Relaxed structures: Ag2F

Films of Ag2F with (11-20) faces were cut to different thicknesses. Each has the bulk's composition, and bare surfaces. The in-plane lattice was held at the bulk's, and all atoms relaxed.

The (11-20) surface of Ag2F (P-3m1), 4.4 Å film, relaxed in r2SCAN (VASP):
9
Lattice="5.7265 0 0 0 5.1872 0 0 0 15.9408" pbc="T T F"
F 0 2.594 6.411
Ag 1.829 0.995 6.577
Ag 3.897 4.192 6.577
F 0 0 7.97
Ag 4.089 1.704 7.97
Ag 1.637 3.484 7.97
Ag 1.829 0.995 9.364
Ag 3.897 4.192 9.364
F 0 2.594 9.529

The (11-20) surface of Ag2F (P-3m1), 4.4 Å film, relaxed in LDA (CP2K):
9
Lattice="5.6954 0 0 0 5.0428 0 0 0 15.9408" pbc="T T F"
F 0 2.521 6.473
Ag 1.829 0.964 6.604
Ag 3.867 4.079 6.604
F 0 0 7.97
Ag 4.07 1.643 7.97
Ag 1.626 3.399 7.97
Ag 1.829 0.964 9.337
Ag 3.867 4.079 9.337
F 0 2.521 9.468

The (11-20) surface of Ag2F (P-3m1), 5.9 Å film, relaxed in r2SCAN (VASP):
12
Lattice="5.7265 0 0 0 5.1872 0 0 0 17.4112" pbc="T T F"
F 0 2.594 6.449
Ag 1.757 0.893 6.57
Ag 3.97 4.294 6.57
Ag 3.994 1.708 7.9
Ag 1.732 3.48 7.9
F 0 0 7.982
F 0 2.594 9.429
Ag 1.732 0.886 9.511
Ag 3.994 4.301 9.511
Ag 3.97 1.7 10.841
Ag 1.757 3.487 10.841
F 0 0 10.962

The (11-20) surface of Ag2F (P-3m1), 5.9 Å film, relaxed in LDA (CP2K):
12
Lattice="5.6954 0 0 0 5.0428 0 0 0 17.4112" pbc="T T F"
F 0 2.521 6.537
Ag 1.757 0.873 6.628
Ag 3.938 4.17 6.628
Ag 3.973 1.665 7.927
Ag 1.723 3.378 7.927
F 0 0 7.973
F 0 2.521 9.438
Ag 1.723 0.856 9.484
Ag 3.973 4.187 9.484
Ag 3.938 1.648 10.783
Ag 1.757 3.394 10.783
F 0 0 10.874

The (11-20) surface of Ag2F (P-3m1), 7.4 Å film, relaxed in r2SCAN (VASP):
15
Lattice="5.7265 0 0 0 5.1872 0 0 0 18.8816" pbc="T T F"
F 0 2.594 6.391
Ag 1.776 0.909 6.593
Ag 3.95 4.278 6.593
Ag 4.04 1.73 7.883
Ag 1.686 3.457 7.883
F 0 0 7.972
Ag 1.831 0.924 9.441
F 0 2.594 9.441
Ag 3.895 4.263 9.441
F 0 0 10.91
Ag 4.04 1.73 10.999
Ag 1.686 3.457 10.999
Ag 1.776 0.909 12.289
Ag 3.95 4.278 12.289
F 0 2.594 12.491

The (11-20) surface of Ag2F (P-3m1), 7.4 Å film, relaxed in LDA (CP2K):
15
Lattice="5.6954 0 0 0 5.0428 0 0 0 18.8816" pbc="T T F"
F 0 2.521 6.498
Ag 1.771 0.881 6.659
Ag 3.924 4.162 6.659
Ag 4.014 1.678 7.932
Ag 1.681 3.364 7.932
F 0 0 8.005
Ag 1.818 0.892 9.441
F 0 2.521 9.441
Ag 3.878 4.151 9.441
F 0 0 10.876
Ag 4.014 1.678 10.949
Ag 1.681 3.364 10.949
Ag 1.771 0.881 12.223
Ag 3.924 4.162 12.223
F 0 2.521 12.383
